Relaxed structures: Sc6InN7

In Sc6InN7, one N atom in 14 (site 2 of 4) was replaced by C, O or S. All runs used one cell of 28 atoms, in which the atoms and the lattice relaxed.

C substituting for N (site 2 of 4) in Sc6InN7 (C2/m), 1 in 14, relaxed in PBEsol:
28
Lattice="0.0044 -6.3756 0.0008 -6.9618 -1.5891 0.0168 -4.015 1.5976 -7.2034" pbc="T T T"
In -10.964 -3.169 -7.169
In -4.011 1.586 -7.184
N -6.293 -4.765 -6.659
N -6.284 -1.595 -6.659
Sc -8.409 -4.775 -6.163
Sc -8.397 -1.592 -6.176
N -3.633 -3.184 -5.57
C -3.641 0.003 -5.604
Sc -5.86 -3.183 -5.131
Sc -5.881 0.008 -5.128
N -8.049 -6.368 -4.628
N -8.045 -3.187 -4.63
Sc -3.283 -4.769 -4.093
Sc -3.283 -1.6 -4.098
N -5.493 -4.773 -3.588
N -5.495 -1.594 -3.588
Sc -7.683 -4.773 -3.072
Sc -7.693 -1.591 -3.079
N -2.916 -3.187 -2.554
N -2.914 0.003 -2.549
Sc -5.111 -6.373 -2.052
Sc -5.123 -3.181 -2.057
N -7.33 -6.37 -1.584
N -7.345 -3.182 -1.639
Sc -2.562 -4.784 -1.018
Sc -2.565 -1.585 -1.027
N -4.683 -4.789 -0.552
N -4.683 -1.584 -0.553

O substituting for N (site 2 of 4) in Sc6InN7 (C2/m), 1 in 14, relaxed in PBEsol:
28
Lattice="0.0002 -6.3592 0.0001 -6.9056 -1.5895 -0.0018 -4 1.5901 -7.216" pbc="T T T"
N -6.208 -4.782 -6.68
N -6.217 -1.578 -6.679
Sc -8.355 -4.766 -6.181
Sc -8.316 -1.593 -6.19
N -3.622 -3.179 -5.608
O -3.613 0.001 -5.564
Sc -5.815 -3.183 -5.136
Sc -5.854 0.003 -5.13
N -7.996 -6.363 -4.651
N -8.006 -3.172 -4.645
Sc -3.265 -4.747 -4.087
Sc -3.264 -1.612 -4.083
N -5.446 -4.774 -3.615
N -5.444 -1.584 -3.612
Sc -7.633 -4.765 -3.11
Sc -7.64 -1.592 -3.115
N -2.911 -3.181 -2.583
N -2.913 0 -2.579
Sc -5.078 -6.361 -2.088
Sc -5.085 -3.177 -2.063
N -7.293 -6.357 -1.639
N -7.281 -3.182 -1.594
Sc -2.56 -4.774 -1.04
Sc -2.554 -1.584 -1.024
N -4.686 -4.757 -0.511
N -4.69 -1.602 -0.513
In -6.917 -7.911 -0.058
In -6.917 -4.808 -0.056

S substituting for N (site 2 of 4) in Sc6InN7 (C2/m), 1 in 14, relaxed in PBEsol:
28
Lattice="0.0013 -6.4361 -0.0013 -7.0053 -1.6076 0.006 -4.0497 1.6083 -7.299" pbc="T T T"
N -6.321 -4.823 -6.756
N -6.287 -1.616 -6.768
Sc -8.497 -4.817 -6.253
Sc -8.31 -1.633 -6.292
N -3.665 -3.22 -5.65
S -3.683 0.001 -5.716
Sc -5.865 -3.228 -5.189
Sc -6.055 0.023 -5.134
N -8.118 -6.428 -4.679
N -8.098 -3.221 -4.686
Sc -3.285 -4.723 -4.034
Sc -3.289 -1.711 -4.033
N -5.532 -4.82 -3.628
N -5.527 -1.613 -3.625
Sc -7.758 -1.63 -3.161
Sc -7.72 -4.799 -3.14
N -2.94 -3.217 -2.565
N -2.945 -0.002 -2.587
Sc -5.122 -6.445 -2.124
Sc -5.178 -3.208 -2.06
N -7.402 -6.437 -1.693
N -7.387 -3.215 -1.642
Sc -2.611 -4.853 -1.032
Sc -2.583 -1.587 -1.01
N -4.734 -4.83 -0.535
N -4.732 -1.605 -0.537
In -7.032 -7.941 -0.144
In -7.032 -4.931 -0.144
